Relaxed structures: HfZrO2Se2

Hydrostatic pressure was applied to HfZrO2Se2. The atoms and the lattice relaxed at each pressure.

HfZrO2Se2 (Pmm2), relaxed in vdW-DF-cx (SIESTA):
{"group": "Pmm2", "cell": {"a": 3.951, "b": 3.966, "c": 7.551}, "sites": [["Hf", "1a", 0, 0, 0.0742], ["O", "1c", 0.5, 0, 0.0935], ["O", "1c", 0.5, 0, 0.599], ["Se", "1b", 0, 0.5, 0.3267], ["Se", "1b", 0, 0.5, 0.832], ["Zr", "1d", 0.5, 0.5, 0.5746]]}

HfZrO2Se2 (Pmm2), at 2.5 GPa, relaxed in PBEsol (VASP):
{"group": "Pmm2", "cell": {"a": 3.905, "b": 3.915, "c": 7.487}, "sites": [["Hf", "1a", 0, 0, 0.0708], ["O", "1c", 0.5, 0, 0.0988], ["O", "1c", 0.5, 0, 0.6051], ["Se", "1b", 0, 0.5, 0.3243], ["Se", "1b", 0, 0.5, 0.8298], ["Zr", "1d", 0.5, 0.5, 0.5712]]}

HfZrO2Se2 (Pmm2), at 2.5 GPa, relaxed in vdW-DF-cx (SIESTA):
{"group": "Pmm2", "cell": {"a": 3.927, "b": 3.938, "c": 7.475}, "sites": [["Hf", "1a", 0, 0, 0.0718], ["O", "1c", 0.5, 0, 0.0974], ["O", "1c", 0.5, 0, 0.6031], ["Se", "1b", 0, 0.5, 0.3254], ["Se", "1b", 0, 0.5, 0.8303], ["Zr", "1d", 0.5, 0.5, 0.5721]]}

HfZrO2Se2 (Pmm2), at 5 GPa, relaxed in PBEsol (VASP):
{"group": "Pmm2", "cell": {"a": 3.881, "b": 3.889, "c": 7.42}, "sites": [["Hf", "1a", 0, 0, 0.069], ["O", "1c", 0.5, 0, 0.1021], ["O", "1c", 0.5, 0, 0.6084], ["Se", "1b", 0, 0.5, 0.323], ["Se", "1b", 0, 0.5, 0.8282], ["Zr", "1d", 0.5, 0.5, 0.5693]]}

HfZrO2Se2 (Pmm2), at 5 GPa, relaxed in vdW-DF-cx (SIESTA):
{"group": "Pmm2", "cell": {"a": 3.903, "b": 3.913, "c": 7.408}, "sites": [["Hf", "1a", 0, 0, 0.0699], ["O", "1c", 0.5, 0, 0.1008], ["O", "1c", 0.5, 0, 0.6063], ["Se", "1b", 0, 0.5, 0.324], ["Se", "1b", 0, 0.5, 0.8288], ["Zr", "1d", 0.5, 0.5, 0.5702]]}

HfZrO2Se2 (Pmm2), at 10 GPa, relaxed in PBEsol (VASP):
{"group": "Pmm2", "cell": {"a": 3.837, "b": 3.841, "c": 7.304}, "sites": [["Hf", "1a", 0, 0, 0.0659], ["O", "1c", 0.5, 0, 0.1078], ["O", "1c", 0.5, 0, 0.6142], ["Se", "1b", 0, 0.5, 0.3206], ["Se", "1b", 0, 0.5, 0.8254], ["Zr", "1d", 0.5, 0.5, 0.5662]]}

HfZrO2Se2 (Pmm2), at 10 GPa, relaxed in vdW-DF-cx (SIESTA):
{"group": "Pmm2", "cell": {"a": 3.859, "b": 3.865, "c": 7.292}, "sites": [["Hf", "1a", 0, 0, 0.0666], ["O", "1c", 0.5, 0, 0.1067], ["O", "1c", 0.5, 0, 0.6123], ["Se", "1b", 0, 0.5, 0.3216], ["Se", "1b", 0, 0.5, 0.8259], ["Zr", "1d", 0.5, 0.5, 0.5669]]}
